Relaxed structures: MgF2

A uniaxial stress strained MgF2 along [110]. Positive strain is tensile. The atoms and the rest of the lattice relaxed, so that the only stress is the imposed one.

MgF2 (P42/mnm), relaxed in PBEsol+D3 (GPAW):
{"group": "P4_2/mnm", "cell": {"a": 4.619, "c": 3.052}, "sites": [["F", "4f", 0.197, 0.803, 0.5], ["Mg", "2a", 0, 0, 0]]}

MgF2 (P42/mnm), relaxed in vdW-DF-C09 (SIESTA):
{"group": "P4_2/mnm", "cell": {"a": 4.631, "c": 3.1}, "sites": [["F", "4f", 0.1964, 0.8036, 0.5], ["Mg", "2a", 0, 0, 0]]}

MgF2 (P42/mnm), -0.8% uniaxial strain along [110], relaxed in PBE (VASP):
{"group": "Cmmm", "cell": {"a": 6.571, "b": 6.624, "c": 3.092}, "sites": [["F", "4g", 0.1966, 0.5, 0], ["F", "4j", 0, 0.1966, 0.5], ["Mg", "2a", 0, 0, 0], ["Mg", "2c", 0, 0.5, 0.5]]}

MgF2 (P42/mnm), -0.8% uniaxial strain along [110], relaxed in PBEsol+D3 (GPAW):
{"group": "Cmmm", "cell": {"a": 6.479, "b": 6.53, "c": 3.061}, "sites": [["F", "4g", 0.1969, 0.5, 0], ["F", "4j", 0, 0.1969, 0.5], ["Mg", "2a", 0, 0, 0], ["Mg", "2c", 0, 0.5, 0.5]]}

MgF2 (P42/mnm), -0.8% uniaxial strain along [110], relaxed in vdW-DF-C09 (SIESTA):
{"group": "Cmmm", "cell": {"a": 6.497, "b": 6.549, "c": 3.107}, "sites": [["F", "4g", 0.1962, 0.5, 0], ["F", "4j", 0, 0.1965, 0.5], ["Mg", "2a", 0, 0, 0], ["Mg", "2c", 0, 0.5, 0.5]]}

MgF2 (P42/mnm), +0.8% uniaxial strain along [110], relaxed in PBE (VASP):
{"group": "Cmmm", "cell": {"a": 6.624, "b": 6.677, "c": 3.077}, "sites": [["F", "4h", 0.1966, 0, 0.5], ["F", "4i", 0, 0.3034, 0], ["Mg", "2a", 0, 0, 0], ["Mg", "2c", 0, 0.5, 0.5]]}

MgF2 (P42/mnm), +0.8% uniaxial strain along [110], relaxed in PBEsol+D3 (GPAW):
{"group": "Cmmm", "cell": {"a": 6.534, "b": 6.584, "c": 3.044}, "sites": [["F", "4h", 0.197, 0, 0.5], ["F", "4i", 0, 0.3029, 0], ["Mg", "2a", 0, 0, 0], ["Mg", "2c", 0, 0.5, 0.5]]}

MgF2 (P42/mnm), +0.8% uniaxial strain along [110], relaxed in vdW-DF-C09 (SIESTA):
{"group": "Cmmm", "cell": {"a": 6.55, "b": 6.601, "c": 3.091}, "sites": [["F", "4h", 0.1964, 0, 0.5], ["F", "4i", 0, 0.3034, 0], ["Mg", "2a", 0, 0, 0], ["Mg", "2c", 0, 0.5, 0.5]]}

MgF2 (P42/mnm), +1.6% uniaxial strain along [110], relaxed in PBE (VASP):
{"group": "Cmmm", "cell": {"a": 6.624, "b": 6.73, "c": 3.07}, "sites": [["F", "4h", 0.1965, 0, 0.5], ["F", "4i", 0, 0.3035, 0], ["Mg", "2a", 0, 0, 0], ["Mg", "2c", 0, 0.5, 0.5]]}

MgF2 (P42/mnm), +1.6% uniaxial strain along [110], relaxed in PBEsol+D3 (GPAW):
{"group": "Cmmm", "cell": {"a": 6.536, "b": 6.636, "c": 3.036}, "sites": [["F", "4h", 0.197, 0, 0.5], ["F", "4i", 0, 0.3029, 0], ["Mg", "2a", 0, 0, 0], ["Mg", "2c", 0, 0.5, 0.5]]}

MgF2 (P42/mnm), +1.6% uniaxial strain along [110], relaxed in vdW-DF-C09 (SIESTA):
{"group": "Cmmm", "cell": {"a": 6.551, "b": 6.654, "c": 3.081}, "sites": [["F", "4h", 0.1965, 0, 0.5], ["F", "4i", 0, 0.3033, 0], ["Mg", "2a", 0, 0, 0], ["Mg", "2c", 0, 0.5, 0.5]]}

MgF2 (P42/mnm), +1.6% uniaxial strain along [110], other dimensions held, relaxed in PBE (VASP):
{"group": "Cmmm", "cell": {"a": 6.624, "b": 6.73, "c": 3.084}, "sites": [["F", "4h", 0.1963, 0, 0.5], ["F", "4i", 0, 0.3037, 0], ["Mg", "2a", 0, 0, 0], ["Mg", "2c", 0, 0.5, 0.5]]}

MgF2 (P42/mnm), +1.6% uniaxial strain along [110], other dimensions held, relaxed in PBEsol+D3 (GPAW):
{"group": "Cmmm", "cell": {"a": 6.531, "b": 6.636, "c": 3.052}, "sites": [["F", "4h", 0.1967, 0, 0.5], ["F", "4i", 0, 0.3031, 0], ["Mg", "2a", 0, 0, 0], ["Mg", "2c", 0, 0.5, 0.5]]}

MgF2 (P42/mnm), +1.6% uniaxial strain along [110], other dimensions held, relaxed in vdW-DF-C09 (SIESTA):
{"group": "Cmmm", "cell": {"a": 6.549, "b": 6.654, "c": 3.1}, "sites": [["F", "4h", 0.1963, 0, 0.5], ["F", "4i", 0, 0.3036, 0], ["Mg", "2a", 0, 0, 0], ["Mg", "2c", 0, 0.5, 0.5]]}
